Orthorhombic V4Ru4N from first principles

V4Ru4N was built from V4Fe4N (Imm2; itself made from Fe8N by substitution) by replacing Fe by Ru.

How was it computed?
Structure relaxed by PBEsol in the program Quantum ESPRESSO. Relaxed separately: the machine-learned potential PET-OMat-S.

Computing times, on virtual CPUs of a shared server
Method | k-points | One run
PBEsol (Quantum ESPRESSO) | 7×7×7 | 3.2 min on 8 CPUs
r2SCAN (GPAW) | 7×7×7 | not given
PET-OMat-S | n/a | under 1 s on 1 CPU
One run is the wall time to compute the 9-atom cell from scratch, at fixed geometry with those k-points, plus any analysis of its bands, orbitals and charges, which differs between methods.

A machine-learned potential finds that this structure, once disturbed, distorts and gains at least 12 meV per atom. The density of states is a broadened average over interpolated bands, and can be 20% or more from the value at the Fermi level itself.

Where are the atoms?
The crystal is orthorhombic (Imm2). Its primitive cell in POSCAR format:
V4Ru4N
1.0
-2.8839 3.3962 2.8833
2.8839 -3.3962 2.8833
2.8839 3.3962 -2.8833
N V Ru
1 4 4
Direct
0.0045 0.0045 0
0.7371 0.4997 0.2374
0.2448 0.4818 0.237
0.2448 0.0078 0.763
0.2622 0.4997 0.7626
0.2704 0.9739 0.2965
0.6774 0.9739 0.7035
0.7794 0.0426 0.2632
0.7794 0.5162 0.7368

What does the calculation predict?
Property | PBEsol | PET-OMat-S
Formation energy (eV/atom) | −0.193 | −0.165
Volume per atom (Å³) | 12.55 | 12.98
Density of states at E_F (states/eV per atom) | 0.88 | n/a

It has no band gap in PBEsol, and the states at the Fermi level are mainly V d and Ru d.

What is known of its stability?
At 0 K, PET-OMat-S finds it unstable, with imaginary vibration at the zone centre (down to 45i cm⁻¹).